Relaxed structures: Be2Cd2HgTe5

Films of Be2Cd2HgTe5 with (11-20) faces were cut to different thicknesses. Each has the bulk's composition, and bare surfaces. Indices refer to the conventional cell of the ordered crystal (R3m). The in-plane lattice was held at the bulk's, and all atoms relaxed.

The (11-20) surface of Be2Cd2HgTe5 (R3m), 4.3 Å film, relaxed in LDA:
20
Lattice="18.0049 -0.0001 0 -1.0186 7.3474 0 0 0 15.1413" pbc="T T F"
Te 4.548 1.677 6.051
Te 0.249 5.865 6.073
Te 7.87 4.946 6.151
Te 11.706 0.306 6.727
Te 14.707 2.911 6.681
Cd 6.909 2.575 7.122
Be 9.901 5.479 7.208
Hg 2.639 6.659 7.171
Be 13.902 0.815 7.392
Cd 17.258 3.667 7.366
Be 13.393 4.489 7.75
Cd 16.748 7.34 7.775
Be 10.41 1.806 7.933
Hg 3.148 2.986 7.97
Cd 6.399 6.248 8.019
Te 11.196 3.979 8.414
Te 14.197 6.585 8.461
Te 8.379 1.272 8.991
Te 0.758 2.191 9.068
Te 4.039 5.351 9.09

The (11-20) surface of Be2Cd2HgTe5 (R3m), 6.4 Å film, relaxed in LDA:
30
Lattice="18.0049 -0.0001 0 -1.0186 7.3474 0 0 0 17.2826" pbc="T T F"
Te 4.397 1.881 6.097
Te 7.941 4.976 6.187
Te -0.102 6.192 6.162
Te 11.688 0.326 6.628
Te 14.421 3.101 6.612
Cd 6.963 2.501 6.782
Hg 2.475 6.728 6.844
Cd 17.062 3.726 6.966
Be 10.042 5.418 7.127
Be 13.901 0.861 7.225
Te 8.425 1.127 8.641
Be 10.818 1.434 8.641
Te 0.738 2.366 8.641
Hg 3.629 2.611 8.641
Te 11.196 3.946 8.641
Be 13.626 4.219 8.641
Te 4.083 5.395 8.641
Cd 6.876 5.761 8.641
Te 14.128 6.716 8.641
Cd 16.948 7.051 8.641
Be 13.901 0.861 10.057
Be 10.042 5.418 10.155
Cd 17.062 3.726 10.316
Hg 2.475 6.728 10.438
Cd 6.963 2.501 10.501
Te 11.688 0.326 10.654
Te 14.421 3.101 10.67
Te 7.941 4.976 11.096
Te -0.102 6.192 11.121
Te 4.397 1.881 11.186

The (11-20) surface of Be2Cd2HgTe5 (R3m), 8.6 Å film, relaxed in LDA:
40
Lattice="18.0049 -0.0001 0 -1.0186 7.3474 0 0 0 19.4239" pbc="T T F"
Te 4.447 1.863 5.938
Te -0.108 6.181 6.01
Te 8.026 4.932 6.079
Te 14.412 3.119 6.74
Te 11.67 0.331 6.76
Cd 6.943 2.542 6.835
Hg 2.412 6.805 6.844
Cd 17.035 3.824 7.086
Be 10.034 5.413 7.213
Be 13.868 0.887 7.369
Hg 3.417 2.789 8.302
Cd 6.729 5.838 8.334
Cd 16.872 7.104 8.402
Te 8.353 1.16 8.717
Be 10.744 1.473 8.694
Te 0.651 2.393 8.73
Te 11.175 3.978 8.736
Be 13.608 4.27 8.708
Te 3.981 5.49 8.666
Te 14.089 6.756 8.732
Te 11.684 0.304 10.688
Be 14.117 0.596 10.716
Te 14.599 3.082 10.692
Te 7.843 4.833 10.707
Be 10.235 5.147 10.73
Te 0.141 6.067 10.694
Te 4.49 1.817 10.758
Cd 17.382 3.43 11.021
Cd 7.239 2.164 11.09
Hg 2.908 6.463 11.122
Be 13.358 4.561 12.055
Be 10.543 1.739 12.211
Cd 17.544 0.151 12.338
Hg 2.921 3.131 12.579
Cd 6.434 6.215 12.589
Te 11.16 4.005 12.664
Te 13.903 6.792 12.684
Te 8.535 1.258 13.344
Te 0.401 2.507 13.413
Te 3.937 5.536 13.486
